Relaxed structures: LuTaSe4

Hydrostatic pressure was applied to LuTaSe4. The atoms and the lattice relaxed at each pressure.

LuTaSe4 (P2/c), at 0.5 GPa, relaxed in HSE06 (VASP):
{"group": "P2/c", "cell": {"a": 6.453, "b": 6.917, "c": 6.709, "beta": 103.41}, "sites": [["Lu", "2e", 0, 0.2467, 0.75], ["Se", "4g", 0.2335, 0.0789, 0.1204], ["Se", "4g", 0.2595, 0.4307, 0.493], ["Ta", "2f", 0.5, 0.3234, 0.25]]}

LuTaSe4 (P2/c), at 0.5 GPa, relaxed in PBEsol (GPAW):
{"group": "P2/c", "cell": {"a": 6.412, "b": 6.802, "c": 6.657, "beta": 104.28}, "sites": [["Lu", "2e", 0, 0.2463, 0.75], ["Se", "4g", 0.2306, 0.0725, 0.1248], ["Se", "4g", 0.2544, 0.4297, 0.4894], ["Ta", "2f", 0.5, 0.3255, 0.25]]}

LuTaSe4 (P2/c), at 0.5 GPa, relaxed in r2SCAN (VASP):
{"group": "P2/c", "cell": {"a": 6.462, "b": 6.923, "c": 6.714, "beta": 103.21}, "sites": [["Lu", "2e", 0, 0.245, 0.75], ["Se", "4g", 0.2348, 0.0776, 0.1178], ["Se", "4g", 0.258, 0.4297, 0.4934], ["Ta", "2f", 0.5, 0.324, 0.25]]}

LuTaSe4 (P2/c), at 1 GPa, relaxed in HSE06 (VASP):
{"group": "P2/c", "cell": {"a": 6.441, "b": 6.896, "c": 6.697, "beta": 103.47}, "sites": [["Lu", "2e", 0, 0.2468, 0.75], ["Se", "4g", 0.2334, 0.078, 0.1206], ["Se", "4g", 0.259, 0.4304, 0.4927], ["Ta", "2f", 0.5, 0.3234, 0.25]]}

LuTaSe4 (P2/c), at 1 GPa, relaxed in PBEsol (GPAW):
{"group": "P2/c", "cell": {"a": 6.399, "b": 6.785, "c": 6.643, "beta": 104.36}, "sites": [["Lu", "2e", 0, 0.2467, 0.75], ["Se", "4g", 0.2306, 0.0717, 0.125], ["Se", "4g", 0.254, 0.4291, 0.4893], ["Ta", "2f", 0.5, 0.3256, 0.25]]}

LuTaSe4 (P2/c), at 1 GPa, relaxed in r2SCAN (VASP):
{"group": "P2/c", "cell": {"a": 6.45, "b": 6.901, "c": 6.701, "beta": 103.27}, "sites": [["Lu", "2e", 0, 0.2449, 0.75], ["Se", "4g", 0.2348, 0.0766, 0.1181], ["Se", "4g", 0.2575, 0.4296, 0.4929], ["Ta", "2f", 0.5, 0.324, 0.25]]}

LuTaSe4 (P2/c), at 2 GPa, relaxed in HSE06 (VASP):
{"group": "P2/c", "cell": {"a": 6.417, "b": 6.858, "c": 6.672, "beta": 103.59}, "sites": [["Lu", "2e", 0, 0.2472, 0.75], ["Se", "4g", 0.2334, 0.0763, 0.1211], ["Se", "4g", 0.2581, 0.4298, 0.4923], ["Ta", "2f", 0.5, 0.3232, 0.25]]}

LuTaSe4 (P2/c), at 2 GPa, relaxed in PBEsol (GPAW):
{"group": "P2/c", "cell": {"a": 6.375, "b": 6.754, "c": 6.616, "beta": 104.52}, "sites": [["Lu", "2e", 0, 0.2472, 0.75], ["Se", "4g", 0.2307, 0.0702, 0.1255], ["Se", "4g", 0.2531, 0.4281, 0.4891], ["Ta", "2f", 0.5, 0.3257, 0.25]]}

LuTaSe4 (P2/c), at 2 GPa, relaxed in r2SCAN (VASP):
{"group": "P2/c", "cell": {"a": 6.427, "b": 6.863, "c": 6.677, "beta": 103.41}, "sites": [["Lu", "2e", 0, 0.2451, 0.75], ["Se", "4g", 0.2348, 0.0749, 0.1186], ["Se", "4g", 0.2565, 0.4293, 0.4922], ["Ta", "2f", 0.5, 0.3241, 0.25]]}
